Relaxed structures: Mg2ZnP2

In Mg2ZnP2, every Zn atom was replaced by Be, Cd or Hg. Each began in the structure of Mg2ZnP2, and the atoms and the lattice relaxed within its symmetry.

Mg2ZnP2 (P3m1), relaxed in r2SCAN (VASP):
{"group": "P3m1", "cell": {"a": 4.01, "c": 6.543}, "sites": [["Mg", "1b", "1/3", "2/3", 0.9998], ["Mg", "1c", "2/3", "1/3", 0.3592], ["P", "1a", 0, 0, 0.1336], ["P", "1b", "1/3", "2/3", 0.6095], ["Zn", "1a", 0, 0, 0.7272]]}

Mg2BeP2 (P3m1), unstable to distortion according to a learned potential, relaxed in PBEsol (Quantum ESPRESSO) (doubtful: two programs disagree under PBEsol):
{"group": "P3m1", "cell": {"a": 3.826, "c": 6.885}, "sites": [["Be", "1a", 0, 0, 0.6064], ["Mg", "1b", "1/3", "2/3", 0.0161], ["Mg", "1c", "2/3", "1/3", 0.369], ["P", "1a", 0, 0, 0.1916], ["P", "1b", "1/3", "2/3", 0.6462]]}

Mg2HgP2 (P3m1), relaxed in PBEsol (Quantum ESPRESSO):
{"group": "P3m1", "cell": {"a": 4.132, "c": 6.639}, "sites": [["Hg", "1a", 0, 0, 0.7373], ["Mg", "1b", "1/3", "2/3", 0.0028], ["Mg", "1c", "2/3", "1/3", 0.3606], ["P", "1a", 0, 0, 0.1451], ["P", "1b", "1/3", "2/3", 0.5836]]}

Mg2CdP2 (P3m1), held on the lattice of Mg2ZnP2, relaxed in r2SCAN (VASP):
{"group": "P3m1", "cell": {"a": 4.01, "c": 6.543}, "sites": [["Cd", "1a", 0, 0, 0.735], ["Mg", "1b", "1/3", "2/3", 0.0062], ["Mg", "1c", "2/3", "1/3", 0.3628], ["P", "1a", 0, 0, 0.1416], ["P", "1b", "1/3", "2/3", 0.5837]]}

Mg2CdP2 (P3m1), held on the lattice of Mg2ZnP2, relaxed in PBEsol (Quantum ESPRESSO):
{"group": "P3m1", "cell": {"a": 3.998, "c": 6.493}, "sites": [["Cd", "1a", 0, 0, 0.7353], ["Mg", "1b", "1/3", "2/3", 0.0052], ["Mg", "1c", "2/3", "1/3", 0.3626], ["P", "1a", 0, 0, 0.1446], ["P", "1b", "1/3", "2/3", 0.5817]]}
